NbRuRhAl (I-4m2)

NbRuRhAl was built from NbRuNiAl (I-4m2; itself made from NbAl3 by substitution) by replacing Ni by Rh.

Method
We optimised the atoms and lattice with plane-wave r2SCAN in our DFT code, keeping the symmetry. We then ran RPA@r2SCAN (VASP) on the result. For comparison we relaxed it with the hybrid HSE06 (our DFT code) and PBEsol (our DFT code).

Computing times, on virtual CPUs of a shared AMD EPYC server
Method | k-points | One run
r2SCAN (our DFT code) | 12×12×12 | 51 s on 1 CPU
PBEsol (our DFT code) | 12×12×12 | 56 s on 1 CPU
r2SCAN (our DFT code, second run) | 12×12×12 | 29 s on 1 CPU
r2SCAN-L (VASP) | 12×12×12 | not given
HSE06 (our DFT code) | 10×10×10 | 32 s on 6 CPUs
RPA@r2SCAN (VASP) | n/a | not given
One run is the wall time to compute the 4-atom cell from scratch, at fixed geometry with those k-points, plus any analysis of its bands, orbitals and charges, which differs between methods. The RPA's time for a cell covers about twenty starts of its program, on the primitive cell and several k-meshes, which count as one run.

The RPA's numerical error is about 5 meV per atom in a crystal with a clear gap and 15 in one without, or at times three times that, so it doesn't resolve smaller differences. HSE06 tends to make a metal's bands too wide and its moments too large, so a GGA is often nearer to measurement. The density of states is a broadened average over interpolated bands, and can be 20% or more from the value at the Fermi level itself.

Structure
{"space_group": "I-4m2 (No. 119)", "abc_angstrom": [4.196, 4.196, 6.693], "angles": [90, 90, 90], "sites": [["Al", "2b", 0, 0, 0.5], ["Rh", "2c", 0, 0.5, 0.25], ["Nb", "2a", 0, 0, 0], ["Ru", "2d", 0.5, 0, 0.25]]}

Stability
At 0 K, r2SCAN finds no imaginary vibration at the zone centre.

Properties
Property | Method and value
Formation energy (eV/atom) | r2SCAN gives −0.713, HSE06 gives −0.868, PBEsol gives −0.628, RPA@r2SCAN gives −0.660
Volume per atom (Å³) | r2SCAN gives 14.73, HSE06 gives 14.54, PBEsol gives 14.52
Bulk modulus (GPa) | HSE06 gives 244, PBEsol gives 237
Density of states at E_F (states/eV per atom) | r2SCAN gives 0.36, HSE06 gives 0.25, PBEsol gives 0.40
Shear modulus (GPa) | HSE06 gives 111, PBEsol gives 90
Debye temperature from elasticity (K) | HSE06 gives 473, PBEsol gives 426
Highest phonon at Γ (cm⁻¹) | r2SCAN gives 312, HSE06 gives 316, PBEsol gives 313

It has no band gap in r2SCAN, and the states at the Fermi level are mainly Nb d, Rh d and Ru d. It has none in HSE06 either. The machine-learned potential SevenNet-l3i5 disagrees on the shear modulus, giving 49 GPa.